Hexagonal Hf2FeNi3 from first principles

The starting structure is that of ZrTiFe4 (P-3m1), with the Fe on one of its sites replaced by Ni, Zr replaced by Hf, and Ti replaced by Hf.

Method
VASP relaxed the atoms and the lattice in PBE, with PBE PAW potentials (Fe_pv, Ni_pv, Hf_pv), a 520 eV cutoff, Gaussian smearing of 0.1 eV and 6×6×2 k-points along the computed cell's own vectors. The spins are collinear and spin–orbit coupling is left out, so no moment has an orbital part. An atom's moment is the part within a sphere round it, so the atoms' moments needn't add up to the cell's. In a test, a search of spin orders like the one below ended with antiparallel spins for three in four known antiferromagnets, and with parallel ones for seven in eight ferromagnets.

Computing times, on virtual CPUs of a shared Intel Xeon server
Method | k-points | Work | Runs | Total CPU time
PBE (VASP) | 6×6×2 | 1 cell of 24 atoms, relaxed | 9 | 8.3 h
A total includes any relaxation, mostly from another method's geometry, and further runs for band edges, spin states, other properties or references, whose cells and meshes can differ.

The PBE formation energy is against the pure elements, each relaxed by the same method, and has no fitted corrections. In a test on known compounds, such values lay typically 0.05 eV per atom from measured enthalpies, and over 0.18 in one case of ten. It doesn't show whether the crystal is stable against other compounds.

Results
Net spin moment of the 24-atom cell: PBE gives 0.00 μB
Formation energy: PBE gives −0.399 eV/atom
Volume: PBE gives 13.70 Å³ per atom

In PBE the state given has antiparallel spins that cancel, and no gap or one of under 0.1 eV. Its spins started with sizes of 3 μB on Fe and 1.5 μB on Ni. The cell was doubled to hold this order. The crystal was first relaxed from a start with parallel spins, and two other patterns of signs were then tried at that geometry. The lower lay 3 meV per atom of Fe or Ni below the first state, so it was relaxed in its turn and is the one given. The first had parallel spins, with a net moment of 2.69 μB for this cell. So small a difference leaves the true order open. The relaxation kept the symmetry of the atoms and their starting spins. Any distortions of under 0.02 Å were then averaged out. The crystal started in the space group P-3m1 and ended in P63/mmc. That change may belong to this one state at 0 K, and need not be seen in a sample.

Structure
The crystal is hexagonal (P63/mmc). Its 24-atom cell in JSON:
{"lattice_angstrom": [[4.8516, 0.0, 0.0], [-2.4258, 4.2016, 0.0], [0.0, 0.0, 16.1252]], "species": ["Fe", "Fe", "Fe", "Fe", "Ni", "Ni", "Ni", "Ni", "Ni", "Ni", "Ni", "Ni", "Ni", "Ni", "Ni", "Ni", "Hf", "Hf", "Hf", "Hf", "Hf", "Hf", "Hf", "Hf"], "fractional": [[0.0, 0.0, 0.25], [0.0, 0.0, 0.0], [0.0, 0.0, 0.75], [0.0, 0.0, 0.5], [0.8334, 0.1666, 0.125], [0.8334, 0.6669, 0.125], [0.3331, 0.1666, 0.125], [0.1666, 0.8334, 0.375], [0.1666, 0.3331, 0.375], [0.6669, 0.8334, 0.375], [0.8334, 0.1666, 0.625], [0.8334, 0.6669, 0.625], [0.3331, 0.1666, 0.625], [0.1666, 0.8334, 0.875], [0.1666, 0.3331, 0.875], [0.6669, 0.8334, 0.875], [0.3333, 0.6667, 0.2176], [0.6667, 0.3333, 0.2824], [0.6667, 0.3333, 0.4676], [0.3333, 0.6667, 0.0324], [0.3333, 0.6667, 0.7176], [0.6667, 0.3333, 0.7824], [0.6667, 0.3333, 0.9676], [0.3333, 0.6667, 0.5324]]}

Spin moments in μB, in the same order of atoms:
PBE: 0.29 0.28 −0.29 −0.28 0.00 0.00 0.00 0.00 0.00 0.00 0.00 0.00 0.00 0.00 0.00 0.00 −0.05 −0.03 0.03 −0.05 0.05 0.03 −0.03 0.05